Relaxed structures: Cu2ScGaO4

The amount of Cd in Cu2ScGaO4 was varied, by putting it in place of one Cu atom in cells of 32 and 16 atoms. In each cell the atoms and the lattice relaxed.

Cd substituting for Cu in Cu2ScGaO4 (P-3m1), 12.5% Cd, spin-polarized, relaxed in PBEsol (VASP):
32
Lattice="6.2068 0.0115 -0.0063 -3.0935 5.3683 0.0002 -0.0117 -0.0063 11.556" pbc="T T T"
Ga 3.088 5.359 0.041
Ga 1.529 2.671 0.064
Ga -0.015 5.351 0.056
O -0.054 1.798 1.014
O 3.12 1.804 1.002
O -1.558 4.415 1.017
O 1.536 4.464 0.983
Cu 3.194 1.845 2.847
Cu 1.536 4.465 2.818
Cu -0.121 1.842 2.855
Cu -1.554 4.338 2.857
O 1.545 4.471 4.629
O -0.065 1.807 4.682
O 3.147 1.814 4.679
O -1.559 4.404 4.684
Sc 1.538 2.679 5.648
Sc -0.006 5.358 5.663
Sc 3.092 5.365 5.682
Sc 4.648 2.686 5.868
O 1.526 0.878 6.65
O 4.641 0.852 6.846
O 0.035 3.592 6.845
O 3.06 3.604 6.841
Cu 4.642 0.816 8.694
Cd 1.965 1.243 8.695
Cu 0.081 3.602 8.692
Cu 3.04 3.655 8.691
O 4.631 0.873 10.558
O -0.009 3.563 10.556
O 3.079 3.588 10.559
O 1.505 0.859 10.74
Ga 4.63 2.676 11.537
